Ta3NiAl3Si2 (P-62m)

Ta3NiAl3Si2 was built from Zr3NiAl3Si2 (P-62m) by replacing Zr by Ta.

Method
Our DFT code relaxed the cell in r2SCAN, with our DFT code's soft PAW datasets, plane waves to 500 eV, Gaussian smearing of 0.1 eV. A copy was also relaxed with PBEsol (our DFT code).

Computing times, on virtual CPUs of a shared Intel Xeon server
Method | k-points | One run
r2SCAN (our DFT code) | 5×5×8 | 54 s on 1 CPU
PBEsol (our DFT code) | 5×5×8 | 41 s on 1 CPU
TM (VASP) | 5×5×8 | not given
SCAN (GPAW) | 5×5×8 | not given
HSE06 (our DFT code) | 5×5×8 | 92 s on 4 CPUs
HSE12+SOC (our DFT code) | 5×5×8 | 3.2 min on 16 CPUs
One run is the wall time to compute the 9-atom cell from scratch, at fixed geometry with those k-points, plus any analysis of its bands, orbitals and charges, which differs between methods.

The properties listed below are for a state with no moment on Ni. The resistivity is only the part that phonons cause in a perfect, ordered crystal, by the Boltzmann equation with harmonic phonons and no thermal expansion. In tests, half of 74 compounds measured 1.1 to 2 times r2SCAN's value, or 1.2 to 2.1 times PBEsol's, in part from their defects. A quarter measured more, carbides often several times as much, and a few about a third less than was computed. Spin-orbit coupling is left out, and can matter with Ta: in tests with Ta, W, Re, Ir and Pt, leaving it out put the resistivity 4 to 36% low. The mean over directions is the inverse of the mean conductivity, and is near a polycrystal's value.

Structure
data_Ta3NiAl3Si2
_symmetry_space_group_name_H-M 'P-62m'
_symmetry_Int_Tables_number 189
_cell_length_a 6.544
_cell_length_b 6.544
_cell_length_c 3.509
_cell_angle_alpha 90
_cell_angle_beta 90
_cell_angle_gamma 120
loop_
_atom_site_label
_atom_site_fract_x
_atom_site_fract_y
_atom_site_fract_z
Al1 0 0.7529 0.5
Si1 0.3333 0.6667 0.5
Ni1 0 0 0
Ta1 0 0.4066 0

Properties
Property | r2SCAN | PBEsol
Formation energy (eV/atom) | −0.459 | −0.463
Volume per atom (Å³) | 14.46 | 14.38
Resistivity from phonons at 300 K (mean over directions), in μΩ cm | n/a | 41.0
Bulk modulus (GPa) | n/a | 188

It has no band gap in r2SCAN, and the states at the Fermi level are mainly Ta d. It has none in HSE06 or HSE12+SOC either.

Stability
At 0 K, r2SCAN finds no imaginary vibration in a supercell of 144 atoms.